Relaxed structures: Fe2CoNi

Films of Fe2CoNi with (110) faces were cut to different thicknesses. Each has the bulk's composition, and bare surfaces. The in-plane lattice was held at the bulk's, and all atoms relaxed.

Fe2CoNi (P4/mmm), spin-polarized, relaxed in PBE (Quantum ESPRESSO):
{"group": "P4/mmm", "cell": {"a": 2.898, "c": 5.496}, "sites": [["Co", "1d", 0.5, 0.5, 0.5], ["Fe", "2g", 0, 0, 0.2513], ["Ni", "1c", 0.5, 0.5, 0]]}

The (110) surface of Fe2CoNi (P4/mmm), 4.1 Å film, spin-polarized, relaxed in PBE (Quantum ESPRESSO):
8
Lattice="5.4951 0 0 0 4.0981 0 0 0 15.0543" pbc="T T F"
Fe 1.406 2.049 6.437
Fe 4.089 2.049 6.437
Ni 0 0 6.668
Co 2.748 0 6.664
Ni 0 2.049 8.386
Co 2.748 2.049 8.391
Fe 1.406 0 8.618
Fe 4.089 0 8.618

The (110) surface of Fe2CoNi (P4/mmm), 6.2 Å film, spin-polarized, relaxed in PBE (Quantum ESPRESSO):
12
Lattice="5.4951 0 0 0 4.0981 0 0 0 17.1087" pbc="T T F"
Fe 1.41 2.049 6.463
Fe 4.085 2.049 6.463
Ni 0 0 6.612
Co 2.748 0 6.629
Fe 1.389 0 8.554
Fe 4.106 0 8.554
Ni 0 2.049 8.554
Co 2.748 2.049 8.554
Ni 0 0 10.497
Co 2.748 0 10.48
Fe 1.41 2.049 10.646
Fe 4.085 2.049 10.646

The (110) surface of Fe2CoNi (P4/mmm), 8.2 Å film, spin-polarized, relaxed in PBE (Quantum ESPRESSO):
16
Lattice="5.4951 0 0 0 4.0981 0 0 0 19.163" pbc="T T F"
Fe 1.423 2.049 6.407
Fe 4.073 2.049 6.407
Ni 0 0 6.636
Co 2.748 0 6.69
Ni 0 2.049 8.369
Co 2.748 2.049 8.513
Fe 1.359 0 8.625
Fe 4.136 0 8.625
Fe 1.359 2.049 10.538
Fe 4.136 2.049 10.538
Co 2.748 0 10.65
Ni 0 0 10.794
Ni 0 2.049 12.527
Co 2.748 2.049 12.473
Fe 1.423 0 12.757
Fe 4.073 0 12.757
